Relaxed structures: PbGeTi2O6

Hydrostatic pressure was applied to PbGeTi2O6. The atoms and the lattice relaxed at each pressure.

PbGeTi2O6 (P4/mmm), at 5 GPa, relaxed in PBEsol (VASP):
{"group": "P4/mmm", "cell": {"a": 3.851, "c": 7.691}, "sites": [["Ge", "1a", 0, 0, 0], ["O", "1c", 0.5, 0.5, 0], ["O", "1d", 0.5, 0.5, 0.5], ["O", "4i", 0, 0.5, 0.2411], ["Pb", "1b", 0, 0, 0.5], ["Ti", "2h", 0.5, 0.5, 0.2447]]}

PbGeTi2O6 (P4/mmm), at 10 GPa, relaxed in PBEsol (VASP):
{"group": "P4/mmm", "cell": {"a": 3.823, "c": 7.633}, "sites": [["Ge", "1a", 0, 0, 0], ["O", "1c", 0.5, 0.5, 0], ["O", "1d", 0.5, 0.5, 0.5], ["O", "4i", 0, 0.5, 0.241], ["Pb", "1b", 0, 0, 0.5], ["Ti", "2h", 0.5, 0.5, 0.2449]]}

PbGeTi2O6 (P4/mmm), at 20 GPa, relaxed in PBEsol (VASP):
{"group": "P4/mmm", "cell": {"a": 3.773, "c": 7.534}, "sites": [["Ge", "1a", 0, 0, 0], ["O", "1c", 0.5, 0.5, 0], ["O", "1d", 0.5, 0.5, 0.5], ["O", "4i", 0, 0.5, 0.2407], ["Pb", "1b", 0, 0, 0.5], ["Ti", "2h", 0.5, 0.5, 0.2452]]}
